Relaxed structures: Cs2PdSeTe

One point defect at a time was put into Cs2PdSeTe: Pd-on-Te antisite; Cs interstitial; Cu interstitial. The perfect cell has 35 atoms. Its lattice was held, and the atoms relaxed.

Cs2PdSeTe (Imm2), relaxed in r2SCAN:
{"group": "Imm2", "cell": {"a": 3.975, "b": 11.068, "c": 8.16}, "sites": [["Cs", "4d", 0, 0.3076, 0.0031], ["Pd", "2b", 0, 0.5, 0.4758], ["Se", "2a", 0, 0, 0.7803], ["Te", "2a", 0, 0, 0.1896]]}

Cs2PdSeTe (Imm2), relaxed in PBEsol:
{"group": "Imm2", "cell": {"a": 3.95, "b": 10.895, "c": 7.932}, "sites": [["Cs", "4d", 0, 0.3077, 0.0035], ["Pd", "2b", 0, 0.5, 0.4749], ["Se", "2a", 0, 0, 0.7785], ["Te", "2a", 0, 0, 0.1916]]}

Cs2PdSeTe (Imm2), relaxed in r2SCAN+D3(BJ)-ATM:
{"group": "Imm2", "cell": {"a": 3.959, "b": 10.987, "c": 8.087}, "sites": [["Cs", "4d", 0, 0.1927, 0.0029], ["Pd", "2a", 0, 0, 0.4759], ["Se", "2b", 0, 0.5, 0.7787], ["Te", "2b", 0, 0.5, 0.1918]]}

A neutral Pd-on-Te antisite in Cs2PdSeTe (Imm2), 35-atom cell, relaxed in r2SCAN:
35
Lattice="0 -11.0676 0 7.9509 0 8.1599 -9.9387 5.5338 4.08" pbc="T T T"
Se -4.002 -5.534 1.783
Se 0.002 -5.534 1.777
Te -5.924 0 2.532
Te -1.871 0 2.511
Pd 1.995 0 2.674
Cs 1.984 -7.768 3.976
Cs 1.984 -3.3 3.976
Cs -2.014 -7.665 4.068
Cs -9.906 -3.409 4.087
Cs -6.008 -3.424 4.052
Cs -2.014 -3.402 4.068
Cs -9.906 3.409 4.087
Cs -6.008 3.424 4.052
Pd -7.929 0 4.266
Pd -3.909 0 4.257
Pd 0.06 0 4.338
Pd 3.931 0 4.336
Se -5.921 0 5.841
Se -1.978 0 5.892
Se 1.998 0 5.873
Te -4.088 -5.534 6.577
Te -0.02 -5.534 6.585
Te 3.94 -5.534 6.603
Cs 4.004 -8.942 8.143
Cs 0.013 -2.129 8.127
Cs 4.004 -2.126 8.143
Cs 0.013 2.129 8.127
Cs -3.975 -2.144 8.155
Cs -3.975 2.144 8.155
Pd -2.047 -5.534 8.318
Pd 1.957 -5.534 8.349
Pd 5.95 -5.534 8.343
Se -0.054 -5.534 9.924
Se -3.961 -5.534 9.965
Te -1.984 0 10.697

A neutral Pd-on-Te antisite in Cs2PdSeTe (Imm2), 35-atom cell, relaxed in PBEsol:
35
Lattice="0 -10.8949 0 7.8999 0 7.9324 -9.8749 5.4475 3.9662" pbc="T T T"
Se 0 -5.447 1.742
Se -3.977 -5.447 1.75
Te -1.864 0 2.43
Te -5.886 0 2.453
Pd 1.984 0 2.543
Cs 1.973 -7.658 3.861
Cs -5.979 -3.377 3.945
Cs 1.973 -3.237 3.861
Cs -5.979 3.377 3.945
Cs -2 -7.543 3.951
Cs -9.84 -3.36 3.975
Cs -2 -3.352 3.951
Cs -9.84 3.36 3.975
Pd -3.882 0 4.149
Pd -7.879 0 4.158
Pd 0.066 0 4.214
Pd 3.902 0 4.212
Se -5.882 0 5.694
Se -1.948 0 5.731
Se 1.986 0 5.734
Te -4.058 -5.447 6.38
Te -0.015 -5.447 6.386
Te 3.913 -5.447 6.404
Cs 3.978 -8.8 7.919
Cs -3.948 -2.105 7.921
Cs 0.015 -2.097 7.906
Cs 3.978 -2.095 7.919
Cs -3.948 2.105 7.921
Cs 0.015 2.097 7.906
Pd -2.034 -5.447 8.088
Pd 1.944 -5.447 8.128
Pd 5.91 -5.447 8.12
Se -3.948 -5.447 9.688
Se -0.056 -5.447 9.658
Te -1.973 0 10.387

A neutral Pd-on-Te antisite in Cs2PdSeTe (Imm2), 35-atom cell, relaxed in r2SCAN+D3(BJ)-ATM:
35
Lattice="0 -10.987 0 7.9177 0 8.0871 -9.8971 5.4935 4.0436" pbc="T T T"
Se -3.988 -5.493 1.78
Se -0.001 -5.493 1.774
Te -5.899 0 2.497
Te -1.865 0 2.473
Pd 1.989 0 2.618
Cs 1.976 -7.714 3.941
Cs 1.976 -3.273 3.941
Cs -2.009 -7.613 4.032
Cs -5.991 -3.398 4.025
Cs -2.009 -3.374 4.032
Cs -5.991 3.398 4.025
Cs -9.859 -3.383 4.058
Cs -9.859 3.383 4.058
Pd -7.897 0 4.231
Pd -3.891 0 4.222
Pd 0.063 0 4.294
Pd 3.914 0 4.292
Se -5.895 0 5.804
Se 1.991 0 5.833
Se -1.963 0 5.85
Te -4.07 -5.493 6.501
Te -0.018 -5.493 6.505
Te 3.922 -5.493 6.525
Cs 3.989 -8.872 8.073
Cs -3.956 -2.131 8.084
Cs 0.015 -2.118 8.059
Cs 3.989 -2.115 8.073
Cs -3.956 2.131 8.084
Cs 0.015 2.118 8.059
Pd -2.038 -5.493 8.24
Pd 1.948 -5.493 8.273
Pd 5.923 -5.493 8.269
Se -0.054 -5.493 9.847
Se -3.946 -5.493 9.885
Te -1.976 0 10.588

A neutral Cs interstitial in Cs2PdSeTe (Imm2), 35-atom cell, relaxed in r2SCAN:
36
Lattice="0 -11.0676 0 7.9509 0 8.1599 -9.9387 5.5338 4.08" pbc="T T T"
Se -3.887 -5.671 1.848
Se 0.142 -4.746 1.816
Cs -0.622 -7.866 1.905
Te 1.845 0.202 2.488
Te -5.961 -0.144 2.589
Te -2.048 -0.083 2.602
Cs -5.945 -3.5 4.075
Cs -2.009 -3.485 4.138
Cs -6.076 3.295 4.134
Cs 2.114 -3.209 4.163
Pd 3.873 0.062 4.231
Cs 2.194 -7.643 4.305
Pd -0.045 0.004 4.338
Pd -7.908 0.134 4.346
Pd -4.006 -0.147 4.375
Cs -2.318 -8.074 4.937
Se 1.973 0.044 5.907
Se -1.993 -0.233 5.989
Se -5.961 0.006 5.986
Te 0.085 -5.616 6.566
Te 4.121 -5.597 6.642
Te -4.076 -5.515 6.617
Cs 0.134 -2.167 7.977
Cs -3.966 -2.13 8.08
Cs 3.948 -9.032 8.183
Cs 0.053 2.012 8.171
Pd -1.972 -5.698 8.297
Pd 2.097 -5.707 8.312
Cs 4.009 -2.257 8.275
Cs -3.953 2.101 8.315
Pd 6.07 -5.303 8.402
Se 0.146 -5.88 9.848
Se -4.112 5.396 9.889
Te -1.89 0.083 10.726
Cs -1.78 -3.596 11.079
Cs -2.032 3.614 12.123

A neutral Cs interstitial in Cs2PdSeTe (Imm2), 35-atom cell, relaxed in PBEsol:
36
Lattice="0 -10.8949 0 7.8999 0 7.9324 -9.8749 5.4475 3.9662" pbc="T T T"
Se 0.109 -4.55 1.743
Se -3.907 -5.53 1.796
Cs -0.202 -7.668 2.083
Te 1.83 0.106 2.408
Te -5.924 -0.133 2.497
Te -1.993 0.021 2.496
Cs -5.973 -3.432 3.947
Cs -2.034 -3.353 3.99
Cs -6.125 3.263 3.981
Cs 2.112 -3.269 4.065
Pd 3.849 -0.012 4.108
Pd -3.97 -0.122 4.247
Pd -0.036 -0.013 4.243
Pd -7.873 0.173 4.221
Cs 2.362 -7.776 4.472
Cs -2.452 -7.915 4.649
Se -1.97 -0.171 5.832
Se 1.971 -0.104 5.787
Se -5.938 -0.049 5.824
Te 0.034 -5.596 6.292
Te -4.075 -5.404 6.379
Te 4.152 -5.526 6.455
Cs 0.099 -2.219 7.793
Cs -3.886 -2.075 7.809
Cs 0.048 1.966 7.931
Cs 3.952 -8.86 8.036
Pd -1.992 -5.584 8.013
Pd 2.066 -5.611 8.026
Cs 3.999 -2.204 8.031
Cs -3.933 2.078 8.018
Pd 6.031 -5.226 8.218
Se 0.084 -5.679 9.515
Se -4.064 5.327 9.571
Te -1.914 0.091 10.421
Cs -1.905 -3.537 10.883
Cs -2.036 3.595 11.714

A neutral Cs interstitial in Cs2PdSeTe (Imm2), 35-atom cell, relaxed in r2SCAN+D3(BJ)-ATM:
36
Lattice="0 -10.987 0 7.9177 0 8.0871 -9.8971 5.4935 4.0436" pbc="T T T"
Se -3.886 -5.61 1.826
Se 0.171 -4.662 1.784
Cs -0.671 -7.728 2.031
Te 1.824 0.206 2.434
Te -5.91 -0.117 2.539
Te -2.013 -0.098 2.538
Cs -5.924 -3.437 4.032
Cs -2.006 -3.467 4.084
Cs 2.113 -3.184 4.142
Cs -6.086 3.303 4.078
Pd 3.847 0.068 4.179
Cs 2.231 -7.602 4.254
Pd -3.963 -0.168 4.322
Pd -0.04 -0.016 4.293
Pd -7.851 0.143 4.298
Cs -2.406 -8.107 4.952
Se -1.957 -0.299 5.947
Se -5.903 0.028 5.939
Se 1.962 0.03 5.868
Te 0.059 -5.613 6.45
Te -4.075 -5.465 6.525
Te 4.116 -5.558 6.563
Cs 0.135 -2.225 7.966
Cs -3.911 -2.136 8.043
Cs 3.944 -8.955 8.104
Cs 0.058 1.993 8.092
Pd 2.077 -5.663 8.204
Pd -1.979 -5.634 8.198
Cs 3.99 -2.225 8.175
Pd 6.06 -5.251 8.32
Cs -3.929 2.092 8.27
Se 0.122 -5.774 9.735
Se -4.092 5.387 9.786
Te -1.863 0.049 10.616
Cs -1.804 -3.601 11.148
Cs -2.029 3.579 11.963

A neutral Cu interstitial in Cs2PdSeTe (Imm2), 35-atom cell, relaxed in r2SCAN:
36
Lattice="0 -11.0676 0 7.9509 0 8.1599 -9.9387 5.5338 4.08" pbc="T T T"
Se 0.035 -6.539 1.89
Se -3.975 -5.57 1.869
Cu 0.02 -8.949 2.35
Te -1.933 0.222 2.49
Te 1.854 0.2 2.46
Te -6.014 0.123 2.593
Cs -1.993 -3.333 4.011
Cs -6.056 -3.337 4.05
Cs 2.036 -3.334 4.051
Cs -6.035 3.457 4.124
Pd 3.898 -10.986 4.207
Pd -3.965 0.099 4.281
Pd -0.022 0.111 4.319
Cs -2.18 -7.633 4.386
Cs 2.238 -7.643 4.42
Pd -7.943 -0.245 4.381
Se -5.92 -0.053 5.929
Se -1.99 -0.011 5.914
Se 1.983 -0.015 5.9
Te 0.031 -5.452 6.586
Te -4.039 -5.388 6.574
Te 4.117 -5.338 6.699
Cs 0.034 -2.078 8.128
Cs -3.912 -2.05 8.143
Cs 0.01 2.143 8.095
Cs -3.93 2.178 8.095
Cs 3.998 -8.816 8.206
Pd -2.01 -5.554 8.301
Pd 2.04 -5.503 8.342
Cs 3.938 -2.034 8.272
Pd 6.018 -5.749 8.483
Se 0.028 -5.685 9.877
Se -4.081 5.402 9.857
Te -1.956 0.006 10.781
Cs -2.029 -3.516 11.509
Cs -2.051 3.455 12.103

A neutral Cu interstitial in Cs2PdSeTe (Imm2), 35-atom cell, relaxed in PBEsol:
36
Lattice="0 -10.8949 0 7.8999 0 7.9324 -9.8749 5.4475 3.9662" pbc="T T T"
Se -3.951 -5.478 1.833
Se 0.039 -6.411 1.853
Cu 0.014 -8.806 2.29
Te -1.911 0.206 2.412
Te 1.832 0.184 2.38
Te -5.983 0.119 2.506
Cs -6.027 -3.286 3.936
Cs -1.979 -3.282 3.903
Cs 2.03 -3.285 3.943
Cs -5.998 3.402 4.007
Pd 3.868 -10.81 4.088
Pd -3.938 0.103 4.159
Pd -0.021 0.097 4.225
Cs -2.172 -7.513 4.25
Cs 2.233 -7.523 4.286
Pd -7.896 -0.246 4.277
Se -5.877 -0.05 5.774
Se -1.991 -0.01 5.767
Se 1.98 -0.014 5.757
Te 0.031 -5.378 6.382
Te -4.016 -5.307 6.368
Te 4.103 -5.26 6.502
Cs -3.892 -2.024 7.921
Cs 0.031 -2.046 7.89
Cs -3.905 2.147 7.865
Cs 0.007 2.107 7.86
Cs 3.977 -8.681 7.986
Cs 3.914 -2.006 8.048
Pd -1.999 -5.47 8.069
Pd 2.03 -5.417 8.109
Pd 5.987 -5.662 8.27
Se 0.029 -5.591 9.603
Se -4.056 5.325 9.585
Te -1.944 0.008 10.472
Cs -2.015 -3.454 11.172
Cs -2.036 3.417 11.745

A neutral Cu interstitial in Cs2PdSeTe (Imm2), 35-atom cell, relaxed in r2SCAN+D3(BJ)-ATM:
36
Lattice="0 -10.987 0 7.9177 0 8.0871 -9.8971 5.4935 4.0436" pbc="T T T"
Se 0.038 -6.456 1.896
Se -3.963 -5.531 1.866
Cu 0.019 -8.864 2.331
Te 1.848 0.203 2.419
Te -1.921 0.226 2.451
Te -5.995 0.128 2.552
Cs -6.023 -3.309 4.003
Cs -1.971 -3.317 3.956
Cs 2.015 -3.321 3.99
Cs -6.014 3.426 4.101
Pd -3.95 0.096 4.239
Pd 3.879 0.08 4.169
Pd -7.909 -0.231 4.347
Pd -0.018 0.103 4.28
Cs -2.181 -7.587 4.355
Cs 2.239 -7.6 4.392
Se -5.896 -0.056 5.891
Se -1.981 -0.026 5.869
Se 1.974 -0.032 5.86
Te 0.03 -5.419 6.509
Te -4.022 -5.337 6.502
Te 4.1 -5.293 6.623
Cs 0.005 2.125 8.016
Cs -3.914 2.167 8.019
Cs 3.974 -8.755 8.121
Cs 0.034 -2.079 8.065
Cs -3.893 -2.036 8.084
Pd -2.001 -5.514 8.228
Cs 3.923 -2.023 8.211
Pd 2.031 -5.466 8.265
Pd 5.994 -5.694 8.412
Se 0.03 -5.649 9.801
Se -4.066 5.364 9.784
Te -1.944 0.018 10.67
Cs -2.017 -3.48 11.408
Cs -2.043 3.424 12.014
